Relaxed structures: HfWTi2O8

One point defect at a time was put into HfWTi2O8: Hf-on-Ti antisite; Hf interstitial. The perfect cell has 36 atoms. Its lattice was held, and the atoms relaxed.

HfWTi2O8 (C2), spin-polarized, relaxed in r2SCAN:
{"group": "C2", "cell": {"a": 5.533, "b": 9.811, "c": 5.527, "beta": 90.0}, "sites": [["Hf", "2b", 0, 0.5, 0.5], ["O", "2a", 0, 0.2001, 0], ["O", "2a", 0, 0.7998, 0], ["O", "2b", 0, 0.2873, 0.5], ["O", "2b", 0, 0.7127, 0.5], ["O", "4c", 0.2458, 0.0452, 0.2437], ["O", "4c", 0.246, 0.9549, 0.7567], ["Ti", "4c", 0.2499, 0.75, 0.7431], ["W", "2a", 0, 0, 0]]}

HfWTi2O8 (C2), spin-polarized, relaxed in PBEsol (doubtful):
{"group": "C2", "cell": {"a": 5.517, "b": 9.746, "c": 5.513, "beta": 90.0}, "sites": [["Hf", "2b", 0, 0.5, 0.5], ["O", "2a", 0, 0.2014, 0], ["O", "2a", 0, 0.7986, 0], ["O", "2b", 0, 0.2858, 0.5], ["O", "2b", 0, 0.7143, 0.5], ["O", "4c", 0.2446, 0.0437, 0.2424], ["O", "4c", 0.2449, 0.9563, 0.758], ["Ti", "4c", 0.25, 0.25, 0.2581], ["W", "2a", 0, 0, 0]]}

HfWTi2O8 (C2), spin-polarized, relaxed in r2SCAN+D3(BJ):
{"group": "C2", "cell": {"a": 5.527, "b": 9.765, "c": 5.519, "beta": 90.0}, "sites": [["Hf", "2b", 0, 0.5, 0.5], ["O", "2a", 0, 0.2008, 0], ["O", "2a", 0, 0.799, 0], ["O", "2b", 0, 0.2865, 0.5], ["O", "2b", 0, 0.7136, 0.5], ["O", "4c", 0.2458, 0.0448, 0.244], ["O", "4c", 0.2464, 0.9553, 0.7571], ["Ti", "4c", 0.2499, 0.75, 0.7431], ["W", "2a", 0, 0.0001, 0]]}

A neutral Hf-on-Ti antisite in HfWTi2O8 (C2), 36-atom cell, spin-polarized, relaxed in r2SCAN:
36
Lattice="5.5328 0 -5.5274 -2.7664 -4.9053 -5.5274 -2.7664 4.9053 -5.5274" pbc="T T T"
Ti 1.353 -2.449 -12.547
O 1.353 -0.442 -12.429
O -1.342 0.425 -12.4
W 2.75 -4.78 -11.06
O 0.018 -1.959 -11.065
W 0.014 -0.018 -11.067
O -0.017 1.986 -11.064
O 2.74 -2.857 -11.047
O 2.72 2.915 -11.024
O -1.34 -0.464 -9.704
O -4.128 0.44 -9.7
O 1.357 0.471 -9.749
Ti 1.396 2.485 -9.709
O 1.425 4.524 -9.735
Ti -1.376 -2.454 -9.649
Hf 0.025 -4.865 -8.303
O -0.004 -2.809 -8.309
O -2.788 -2.132 -8.289
O 2.763 -2.119 -8.297
Hf -2.749 -0.039 -8.298
Hf 2.744 0.013 -8.309
O -2.781 2.037 -8.271
O 2.729 2.117 -8.304
O 0.021 2.876 -8.325
Ti 1.399 -2.449 -6.919
O 1.364 -0.484 -6.917
O 4.104 0.493 -6.891
Hf -1.35 2.455 -6.859
O -1.426 4.567 -6.871
O -1.327 0.347 -6.836
O -0.008 -2.042 -5.487
W 0.03 -0.12 -5.482
O 0.061 2.01 -5.472
O 1.361 0.394 -4.206
O -1.37 -0.492 -4.131
Ti -1.425 -2.485 -4.044

A neutral Hf-on-Ti antisite in HfWTi2O8 (C2), 36-atom cell, spin-polarized, relaxed in PBEsol:
36
Lattice="5.5168 0 -5.5126 -2.7587 -4.8729 -5.513 -2.7587 4.8729 -5.513" pbc="T T T"
Ti 1.347 -2.438 -12.484
O 1.333 -0.429 -12.383
O -1.348 0.425 -12.35
W 2.74 -4.778 -11.028
O 2.738 -2.85 -11.018
O 0.003 -1.967 -11.03
W 0.002 -0.009 -11.036
O -0.004 1.97 -11.017
O 2.716 2.936 -10.998
O -1.336 -0.444 -9.687
O -4.135 0.409 -9.707
O 1.353 0.442 -9.71
O 1.424 4.502 -9.697
Ti -1.365 -2.44 -9.606
Ti 1.394 2.451 -9.646
Hf 0.025 -4.818 -8.28
O 0.011 -2.754 -8.268
O -2.768 -2.132 -8.272
O 2.759 -2.108 -8.267
Hf -2.763 -0.058 -8.284
Hf 2.746 -0.003 -8.283
O -2.782 2.021 -8.268
O 2.74 2.091 -8.288
O 0.03 2.856 -8.288
Ti 1.398 -2.431 -6.917
O 1.359 -0.438 -6.86
O 4.118 0.446 -6.856
Hf -1.373 2.439 -6.882
O -1.425 4.547 -6.866
O -1.346 0.331 -6.837
O 0.008 -2.002 -5.48
W 0.024 -0.074 -5.49
O 0.028 1.943 -5.465
O 1.37 0.405 -4.188
Ti -1.418 -2.458 -4.077
O -1.341 -0.453 -4.149

A neutral Hf-on-Ti antisite in HfWTi2O8 (C2), 36-atom cell, spin-polarized, relaxed in r2SCAN+D3(BJ):
36
Lattice="5.5267 0 -5.519 -2.7633 -4.8826 -5.519 -2.7633 4.8826 -5.519" pbc="T T T"
Ti 1.351 -2.439 -12.528
O 1.348 -0.439 -12.419
O -1.341 0.422 -12.379
W 0.016 -0.019 -11.051
W 2.745 -4.755 -11.041
O 2.735 -2.833 -11.03
O 0.019 -1.957 -11.049
O -0.018 1.987 -11.045
O 2.716 2.906 -11.008
O -1.336 -0.458 -9.687
O -4.119 0.429 -9.688
O 1.361 0.468 -9.738
Ti 1.39 2.475 -9.696
O 1.419 4.509 -9.721
Ti -1.375 -2.442 -9.635
Hf 0.025 -4.841 -8.287
O 0 -2.788 -8.295
O -2.78 -2.132 -8.273
O 2.761 -2.115 -8.283
Hf -2.743 -0.041 -8.285
Hf 2.743 0.013 -8.299
O -2.777 2.032 -8.259
O 2.73 2.113 -8.296
O 0.024 2.856 -8.308
Ti 1.395 -2.435 -6.906
O 1.359 -0.474 -6.912
O 4.096 0.483 -6.879
O -1.427 4.553 -6.864
O -1.33 0.34 -6.819
Hf -1.35 2.445 -6.847
O -0.01 -2.046 -5.479
W 0.033 -0.123 -5.473
O 0.059 2.005 -5.461
O 1.362 0.385 -4.202
O -1.364 -0.488 -4.123
Ti -1.426 -2.478 -4.039

A neutral Hf interstitial in HfWTi2O8 (C2), 36-atom cell, spin-polarized, relaxed in r2SCAN:
37
Lattice="5.5328 0 -5.5274 -2.7664 -4.9053 -5.5274 -2.7664 4.9053 -5.5274" pbc="T T T"
Hf -2.633 0.147 -13.487
Ti 1.382 -2.465 -12.458
O 1.223 -0.472 -12.5
O -1.255 0.582 -12.12
O 2.677 -2.956 -11.147
W 2.667 4.607 -11.075
O 0.081 -2.014 -10.933
W 0.086 -0.131 -10.921
O -0.1 2.498 -10.828
O -4.256 0.324 -9.877
O 1.382 0.526 -9.812
Ti 1.555 2.762 -9.701
O -1.35 -0.493 -9.641
Hf -1.518 3.207 -9.586
Ti -1.372 -2.489 -9.523
O 1.436 4.7 -9.446
O -2.724 2.032 -8.499
Hf -2.911 -0.083 -8.384
O -2.802 -2.191 -8.325
O 2.77 -2.036 -8.298
Hf 2.794 0.057 -8.341
O 2.805 2.11 -8.293
O -0.04 -2.762 -8.185
O 0.028 2.824 -8.249
Ti 1.454 -2.331 -6.99
O 1.234 -0.244 -7.004
O -1.542 0.225 -6.969
O -1.521 4.35 -7.037
O 4.084 0.255 -6.789
Ti -1.246 2.134 -6.814
W -0.044 0.282 -5.655
O -0.031 -2.037 -5.598
O -2.637 2.665 -5.594
O 0.174 2.212 -5.473
Ti -1.631 -2.465 -4.364
O -1.309 -0.392 -4.253
O 1.466 0.339 -4.119

A neutral Hf interstitial in HfWTi2O8 (C2), 36-atom cell, spin-polarized, relaxed in PBEsol (doubtful):
37
Lattice="5.5168 0 -5.5126 -2.7587 -4.8729 -5.513 -2.7587 4.8729 -5.513" pbc="T T T"
Hf -2.629 0.133 -13.477
Ti 1.405 -2.472 -12.397
O 1.278 -0.489 -12.425
O -1.248 0.6 -12.123
O 2.686 -2.929 -11.086
W 2.664 4.582 -11.034
O 0.044 -2.009 -10.948
W 0.059 -0.121 -10.916
O -0.093 2.422 -10.857
O -4.231 0.349 -9.821
O 1.349 0.512 -9.762
Ti 1.548 2.748 -9.662
Ti -1.409 -2.556 -9.552
O -1.344 -0.517 -9.624
Hf -1.494 3.133 -9.596
O 1.419 4.683 -9.448
O -2.743 2.019 -8.472
O -2.775 -2.21 -8.255
O 2.753 -2.035 -8.326
Hf -2.86 -0.111 -8.349
Hf 2.777 0.072 -8.33
O 2.817 2.112 -8.279
O 0.016 -2.736 -8.193
O 0.045 2.792 -8.223
Ti 1.402 -2.251 -6.972
O -1.479 0.276 -6.963
O -1.508 4.317 -6.999
O 1.264 -0.255 -6.925
O 4.078 0.286 -6.774
Ti -1.271 2.192 -6.816
O -0.097 -1.985 -5.61
W -0.038 0.284 -5.584
O -2.665 2.643 -5.598
O 0.091 2.256 -5.467
Ti -1.595 -2.469 -4.275
O -1.315 -0.37 -4.237
O 1.468 0.297 -4.087

A neutral Hf interstitial in HfWTi2O8 (C2), 36-atom cell, spin-polarized, relaxed in r2SCAN+D3(BJ):
37
Lattice="5.5267 0 -5.519 -2.7633 -4.8826 -5.519 -2.7633 4.8826 -5.519" pbc="T T T"
Hf -2.63 0.147 -13.468
O 1.217 -0.46 -12.481
Ti 1.379 -2.45 -12.435
O -1.263 0.575 -12.098
O 2.676 -2.941 -11.129
W 2.664 4.584 -11.06
O 0.08 -2.006 -10.915
W 0.085 -0.121 -10.9
O -0.101 2.473 -10.812
O -4.244 0.317 -9.87
O 1.388 0.525 -9.796
Ti 1.556 2.748 -9.683
O -1.343 -0.483 -9.619
Hf -1.516 3.19 -9.571
Ti -1.372 -2.48 -9.514
O 1.438 4.687 -9.432
O -2.725 2.023 -8.483
Hf -2.908 -0.088 -8.37
O -2.799 -2.193 -8.311
O 2.772 -2.034 -8.284
Hf 2.794 0.057 -8.33
O 2.803 2.109 -8.279
O -0.04 -2.74 -8.171
O 0.032 2.806 -8.238
Ti 1.452 -2.319 -6.981
O 1.233 -0.24 -6.997
O -1.542 0.215 -6.954
O -1.53 4.326 -7.042
O 4.073 0.254 -6.773
Ti -1.25 2.123 -6.806
O -0.032 -2.028 -5.59
W -0.042 0.284 -5.646
O -2.641 2.644 -5.588
O 0.168 2.215 -5.468
Ti -1.626 -2.456 -4.355
O -1.301 -0.388 -4.242
O 1.473 0.341 -4.121
